Relaxed structures: In4P3Sb

In In4P3Sb, every In atom was replaced by B or Ga. Each began in the structure of In4P3Sb, and the atoms and the lattice relaxed within its symmetry.

In4P3Sb (Amm2), relaxed in r2SCAN+D3(BJ)-ATM:
{"group": "Amm2", "cell": {"a": 4.272, "b": 8.561, "c": 12.1}, "sites": [["In", "2b", 0.5, 0, 0.0143], ["In", "2b", 0.5, 0, 0.4985], ["In", "4d", 0, 0.237, 0.244], ["P", "2a", 0, 0, 0.3747], ["P", "4e", 0.5, 0.2482, 0.6252], ["Sb", "2a", 0, 0, 0.8742]]}

B4P3Sb (Amm2), relaxed in r2SCAN:
{"group": "Amm2", "cell": {"a": 3.332, "b": 6.684, "c": 9.471}, "sites": [["B", "2b", 0.5, 0, 0.0184], ["B", "2b", 0.5, 0, 0.4985], ["B", "4d", 0, 0.2332, 0.2422], ["P", "2a", 0, 0, 0.3722], ["P", "4e", 0.5, 0.2454, 0.1255], ["Sb", "2a", 0, 0, 0.8756]]}

B4P3Sb (Amm2), relaxed in PBEsol:
{"group": "Amm2", "cell": {"a": 3.318, "b": 6.656, "c": 9.428}, "sites": [["B", "2b", 0.5, 0, 0.0188], ["B", "2b", 0.5, 0, 0.4987], ["B", "4d", 0, 0.2329, 0.2419], ["P", "2a", 0, 0, 0.3724], ["P", "4e", 0.5, 0.2461, 0.1255], ["Sb", "2a", 0, 0, 0.8754]]}

B4P3Sb (Amm2), relaxed in r2SCAN+D3(BJ)-ATM:
{"group": "Amm2", "cell": {"a": 3.322, "b": 6.663, "c": 9.441}, "sites": [["B", "2b", 0.5, 0, 0.0185], ["B", "2b", 0.5, 0, 0.4985], ["B", "4d", 0, 0.2332, 0.2421], ["P", "2a", 0, 0, 0.3722], ["P", "4e", 0.5, 0.2455, 0.1255], ["Sb", "2a", 0, 0, 0.8756]]}

Ga4P3Sb (Amm2), relaxed in r2SCAN:
{"group": "Amm2", "cell": {"a": 3.975, "b": 7.962, "c": 11.257}, "sites": [["Ga", "2b", 0.5, 0, 0.0149], ["Ga", "2b", 0.5, 0, 0.4984], ["Ga", "4d", 0, 0.2366, 0.2437], ["P", "2a", 0, 0, 0.3739], ["P", "4e", 0.5, 0.25, 0.1253], ["Sb", "2a", 0, 0, 0.8749]]}

Ga4P3Sb (Amm2), relaxed in r2SCAN+D3(BJ)-ATM:
{"group": "Amm2", "cell": {"a": 3.96, "b": 7.932, "c": 11.215}, "sites": [["Ga", "2b", 0.5, 0, 0.0151], ["Ga", "2b", 0.5, 0, 0.4983], ["Ga", "4d", 0, 0.2365, 0.2437], ["P", "2a", 0, 0, 0.3739], ["P", "4e", 0.5, 0.2498, 0.6252], ["Sb", "2a", 0, 0, 0.8749]]}

Ga4P3Sb (Amm2), held on the lattice of In4P3Sb, relaxed in r2SCAN:
{"group": "Amm2", "cell": {"a": 4.288, "b": 8.595, "c": 12.15}, "sites": [["Ga", "2b", 0.5, 0, 0.0139], ["Ga", "2b", 0.5, 0, 0.4972], ["Ga", "4d", 0, 0.237, 0.2448], ["P", "2a", 0, 0, 0.3719], ["P", "4e", 0.5, 0.2448, 0.1257], ["Sb", "2a", 0, 0, 0.876]]}

Ga4P3Sb (Amm2), held on the lattice of In4P3Sb, relaxed in PBEsol:
{"group": "Amm2", "cell": {"a": 4.264, "b": 8.554, "c": 12.092}, "sites": [["Ga", "2b", 0.5, 0, 0.0142], ["Ga", "2b", 0.5, 0, 0.4973], ["Ga", "4d", 0, 0.2368, 0.2447], ["P", "2a", 0, 0, 0.372], ["P", "4e", 0.5, 0.2453, 0.1256], ["Sb", "2a", 0, 0, 0.8759]]}

Ga4P3Sb (Amm2), held on the lattice of In4P3Sb, relaxed in r2SCAN+D3(BJ)-ATM:
{"group": "Amm2", "cell": {"a": 4.272, "b": 8.561, "c": 12.1}, "sites": [["Ga", "2b", 0.5, 0, 0.0139], ["Ga", "2b", 0.5, 0, 0.4973], ["Ga", "4d", 0, 0.237, 0.2448], ["P", "2a", 0, 0, 0.372], ["P", "4e", 0.5, 0.2451, 0.1256], ["Sb", "2a", 0, 0, 0.8759]]}
